Relaxed structures: WTa5Cr2N8

In WTa5Cr2N8, the spins of the Cr atoms were started parallel, alternating in sign from one plane of Cr to the next, or absent. Indices refer to the conventional cell of the ordered crystal (C2/m). On the hexagonal axes of the simpler crystal in which Cr and Ta aren't told apart, (110) is of the type {10-10}. The atoms, the lattice and the sizes of the moments relaxed in each state.

WTa5Cr2N8 (C2/m), spins ferromagnetic, relaxed in PBEsol:
{"group": "C2/m", "cell": {"a": 9.802, "b": 5.731, "c": 5.648, "beta": 90.06}, "sites": [["Cr", "4e", 0.25, 0.25, 0], ["N", "4i", 0.1697, 0, 0.2398], ["N", "4i", 0.1704, 0.5, 0.2389], ["N", "8j", 0.0844, 0.2491, 0.7567], ["Ta", "2a", 0, 0, 0], ["Ta", "2b", 0, 0.5, 0], ["Ta", "2d", 0, 0.5, 0.5], ["Ta", "4f", 0.25, 0.25, 0.5], ["W", "2c", 0, 0, 0.5]]}

WTa5Cr2N8 (C2/m), no spin, relaxed in PBEsol:
{"group": "C2/m", "cell": {"a": 9.788, "b": 5.737, "c": 5.645, "beta": 90.01}, "sites": [["Cr", "4f", 0.25, 0.25, 0.5], ["N", "4i", 0.1701, 0, 0.2603], ["N", "4i", 0.1709, 0.5, 0.2614], ["N", "8j", 0.0841, 0.2492, 0.7434], ["Ta", "2b", 0, 0.5, 0], ["Ta", "2c", 0, 0, 0.5], ["Ta", "2d", 0, 0.5, 0.5], ["Ta", "4e", 0.25, 0.25, 0], ["W", "2a", 0, 0, 0]]}
